Crystal record: Pd4Ga (Cmmm)

This crystal was derived from Pd4Si (Cmmm) by replacing Si by Ga.

Structure relaxed by r2SCAN in our DFT code. Relaxed separately: the hybrid HSE06 (our DFT code), PBEsol (our DFT code) and the machine-learned potential PET-OMat-S.

Computing times, on virtual CPUs of a shared AMD EPYC server
Method | k-points | One run
r2SCAN (our DFT code) | 10×10×9 | 56 s on 1 CPU
PBEsol (our DFT code) | 10×10×9 | 47 s on 1 CPU
r2SCAN+rVV10 (our DFT code) | 10×10×9 | 34 s on 1 CPU
TM (VASP) | 10×10×9 | not given
HSE06 (our DFT code) | 8×8×7 | 47 s on 4 CPUs
PET-OMat-S | n/a | under 1 s on 1 CPU
One run is the wall time to compute the 5-atom cell from scratch, at fixed geometry with those k-points, plus any analysis of its bands, orbitals and charges, which differs between methods.

HSE06 tends to make a metal's bands too wide and its moments too large, so a GGA is often nearer to measurement. The density of states is a broadened average over interpolated bands, and can be 20% or more from the value at the Fermi level itself.

The crystal is orthorhombic (Cmmm). Its primitive cell in POSCAR format:
Pd4Ga
1.0
1.9987 -5.0433 0
1.9987 5.0433 0
0 0 3.9188
Ga Pd
1 4
Direct
0 0 0
0.649 0.351 0
0.351 0.649 0
0.8476 0.1524 0.5
0.1524 0.8476 0.5

Property | Method and value
Formation energy (eV/atom) | r2SCAN gives −0.328, HSE06 gives −0.450, PBEsol gives −0.289, PET-OMat-S gives −0.306
Volume per atom (Å³) | r2SCAN gives 15.80, HSE06 gives 15.88, PBEsol gives 15.48, PET-OMat-S gives 16.30
Bulk modulus (GPa) | HSE06 gives 146, PBEsol gives 168, PET-OMat-S gives 140
Density of states at E_F (states/eV per atom) | r2SCAN gives 0.48, HSE06 gives 0.34, PBEsol gives 0.54
Shear modulus (GPa) | HSE06 gives 43, PBEsol gives 50, PET-OMat-S gives 40
Debye temperature from elasticity (K) | HSE06 gives 273, PBEsol gives 293, PET-OMat-S gives 264
Highest phonon at Γ (cm⁻¹) | r2SCAN gives 237, HSE06 gives 235, PBEsol gives 247, PET-OMat-S gives 227

It has no band gap in r2SCAN, and the states at the Fermi level are mainly Pd d. It has none in HSE06 either.

At 0 K, r2SCAN finds no imaginary vibration at the zone centre.